Orthorhombic TbFeNi2Sn2 from first principles

The starting structure is that of TbNi3Sn2 (P-62m), with the Ni on one of its sites replaced by Fe.

VASP relaxed the atoms and the lattice in PBE, with PBE PAW potentials (Fe_pv, Ni_pv, Sn_d, Tb_3), a 520 eV cutoff, Gaussian smearing of 0.1 eV and 3×3×6 k-points along the computed cell's own vectors. The spins are collinear and spin–orbit coupling is left out, so no moment has an orbital part. An atom's moment is the part within a sphere round it, so the atoms' moments needn't add up to the cell's. In a test, such moments on V to Ni lay typically 0.2 to 0.4 μB from measured ordered moments. In a test, a search of spin orders like the one below ended with antiparallel spins for three in four known antiferromagnets, and with parallel ones for seven in eight ferromagnets.

Computing times, on virtual CPUs of a shared Intel Xeon server
Method | k-points | Work | Runs | Total CPU time
PBE (VASP) | 3×3×6 | 1 cell of 18 atoms, relaxed | 7 | 4.9 h
A total includes any relaxation, mostly from another method's geometry, and further runs for band edges, spin states, other properties or references, whose cells and meshes can differ.

The 4f electrons of Tb are frozen in the core, as in Tb³⁺, so no computed moment includes theirs. By Hund's rules the free ion has 9 μB, from spin and orbit together, and a crystal's field can lower that. The PBE formation energy is against the pure elements, each relaxed by the same method, and has no fitted corrections. In a test on known compounds, such values lay typically 0.05 eV per atom from measured enthalpies, and over 0.18 in one case of ten. It doesn't show whether the crystal is stable against other compounds.

Property | Method and value
Net spin moment of the 18-atom cell, without the 4f electrons of Tb | PBE gives 2.62 μB
Formation energy | PBE gives −0.322 eV/atom
Volume | PBE gives 17.81 Å³ per atom

In PBE the state given has antiparallel spins that don't cancel, and no gap or one of under 0.1 eV. Its spins started with sizes of 3 μB on Fe. The crystal was first relaxed from a start with parallel spins, and one other pattern of signs was then tried at that geometry. That lay 9 meV per atom of Fe below the first state, so it was relaxed in its turn and is the one given. The first had parallel spins, with a net moment of 7.83 μB for this cell. So small a difference leaves the true order open. The relaxation kept the symmetry of the atoms and their starting spins. Any distortions of under 0.02 Å were then averaged out. The crystal started in the space group P-62m and ended in Amm2. That change may belong to this one state at 0 K, and need not be seen in a sample.

The crystal is orthorhombic (Amm2). Its 18-atom cell in JSON:
{"lattice_angstrom": [[9.4217, 0.0491, 0.0], [-4.6683, 8.0857, 0.0], [0.0, 0.0, 4.1959]], "species": ["Fe", "Fe", "Fe", "Ni", "Ni", "Ni", "Ni", "Ni", "Ni", "Sn", "Sn", "Sn", "Sn", "Sn", "Sn", "Tb", "Tb", "Tb"], "fractional": [[0.2981, 0.3005, 0.5], [0.7019, 0.0024, 0.5], [0.0, 0.7012, 0.5], [0.1853, 0.8144, 0.0], [0.1853, 0.3643, 0.0], [0.6345, 0.8199, 0.0], [0.8147, 0.179, 0.0], [0.3655, 0.1853, 0.0], [0.8147, 0.6291, 0.0], [0.7455, 0.7452, 0.5], [0.2545, 0.9997, 0.5], [0.0, 0.256, 0.5], [0.4932, 0.4954, 0.0], [0.5068, 0.0022, 0.0], [0.0, 0.5056, 0.0], [0.3362, 0.6691, 0.5], [0.6638, 0.3329, 0.5], [0.0, 0.9979, 0.0]]}

Spin moments in μB, without the 4f electrons of Tb, in the same order of atoms:
PBE: 2.42 2.42 −2.41 −0.20 0.20 0.19 0.20 0.19 −0.20 0.01 0.01 −0.05 −0.02 −0.02 0.02 −0.02 −0.02 −0.04